Crystal record: AgBi3 (Pm-3m)

The starting structure is that of HgBi3 (Pm-3m), with Hg replaced by Ag.

We optimised the atoms and lattice with plane-wave PBE in VASP, keeping the symmetry. For comparison we relaxed it with the machine-learned potential MACE-MPA-0.

Computing times, on virtual CPUs of a shared server
Method | k-points | One run
PBE (VASP) | 7×7×7 | 59 s on 1 CPU
r2SCAN (VASP) | 7×7×7 | 6.7 min on 1 CPU
MACE-MPA-0 | n/a | under 1 s on 1 CPU
One run is the wall time to compute the 4-atom cell from scratch, at fixed geometry with those k-points, plus any analysis of its bands, orbitals and charges, which differs between methods.

A machine-learned potential finds that this structure, once disturbed, distorts and gains at least 100 meV per atom. The density of states is a broadened average over interpolated bands, and can be 20% or more from the value at the Fermi level itself. PBE: This metal's shear constants change too much with the k-mesh or smearing to give. The Fermi velocity is from interpolated bands, which at times puts it 10 to 20% too low.

data_AgBi3
_symmetry_space_group_name_H-M 'Pm-3m'
_symmetry_Int_Tables_number 221
_cell_length_a 4.873
_cell_length_b 4.873
_cell_length_c 4.873
_cell_angle_alpha 90
_cell_angle_beta 90
_cell_angle_gamma 90
loop_
_atom_site_label
_atom_site_fract_x
_atom_site_fract_y
_atom_site_fract_z
Ag1 0 0 0
Bi1 0 0.5 0.5

Property | PBE | MACE-MPA-0
Formation energy (eV/atom) | 0.197 | 0.138
Volume per atom (Å³) | 28.93 | 28.93
Bulk modulus (GPa) | n/a | 46
Density of states at E_F (states/eV per atom) | 0.75 | n/a
Mean Fermi velocity (10⁵ m/s) | 5.9 | n/a

It has no band gap in PBE, and the states at the Fermi level are mainly Bi p. With 10×10×10 k-points in place of 7×7×7, PBE gives a mean Fermi velocity of 6.8 × 10⁵ m/s.

At 0 K, MACE-MPA-0 finds it unstable, with imaginary vibration at the zone centre (down to 34i cm⁻¹). In PBE it is unstable against its elements.